Relaxed structures: BN

One point defect at a time was put into a sheet of strained BN: B vacancy; N vacancy. The perfect cell has 32 atoms. Its lattice was held, and the atoms relaxed.

A neutral B vacancy in a sheet of BN, under +1.6% of biaxial strain in its plane, 32-atom cell, spin-polarized, relaxed in PBEsol (Quantum ESPRESSO):
31
Lattice="-10.1748 0 0 5.0874 -8.8117 0 0 0 13.0038" pbc="T T F"
B 0 -8.81 6.502
N -1.26 -8.074 6.502
N 1.26 -8.074 6.502
N -3.713 -8.018 6.502
N 3.713 -8.018 6.502
B -6.358 -6.604 6.502
B -3.817 -6.604 6.502
B -1.272 -6.609 6.502
B 1.272 -6.609 6.502
N -5.087 -5.863 6.502
N -2.535 -5.866 6.502
N 0 -5.874 6.502
N 2.535 -5.866 6.502
B -5.087 -4.405 6.502
B -2.543 -4.406 6.502
B 0 -4.405 6.502
B 2.543 -4.406 6.502
N -6.36 -3.672 6.502
N -3.815 -3.672 6.502
N -1.275 -3.683 6.502
N 1.275 -3.683 6.502
B -8.898 -2.204 6.502
B -6.359 -2.203 6.502
B -3.816 -2.203 6.502
B -1.277 -2.204 6.502
N 0 -1.587 6.502
N -7.622 -1.474 6.502
N -5.087 -1.468 6.502
N -2.553 -1.474 6.502
B -7.628 -0.004 6.502
B -2.547 -0.004 6.502

A neutral N vacancy in a sheet of BN, under +1.6% of biaxial strain in its plane, 32-atom cell, spin-polarized, relaxed in PBEsol (Quantum ESPRESSO):
31
Lattice="-10.1748 0 0 5.0874 -8.8117 0 0 0 13.0038" pbc="T T F"
B -2.54 -8.809 6.502
B 0 -8.81 6.502
B 2.54 -8.809 6.502
N -3.826 -8.115 6.502
N -1.271 -8.077 6.502
N 1.271 -8.077 6.502
N 3.826 -8.115 6.502
B -3.82 -6.624 6.502
B -1.27 -6.61 6.502
B 1.27 -6.61 6.502
B 3.82 -6.624 6.502
N -5.087 -5.882 6.502
N -2.543 -5.875 6.502
N 0 -5.875 6.502
N 2.543 -5.875 6.502
B -5.087 -4.406 6.502
B -2.533 -4.394 6.502
B 0 -4.41 6.502
B 2.533 -4.394 6.502
N -6.366 -3.668 6.502
N -3.809 -3.668 6.502
N -1.245 -3.644 6.502
N 1.245 -3.644 6.502
B -6.375 -2.199 6.502
B -3.8 -2.199 6.502
B -1.221 -2.173 6.502
B 1.221 -2.173 6.502
N -7.669 -1.459 6.502
N -5.087 -1.468 6.502
N -2.506 -1.459 6.502
B 0 -0.059 6.502
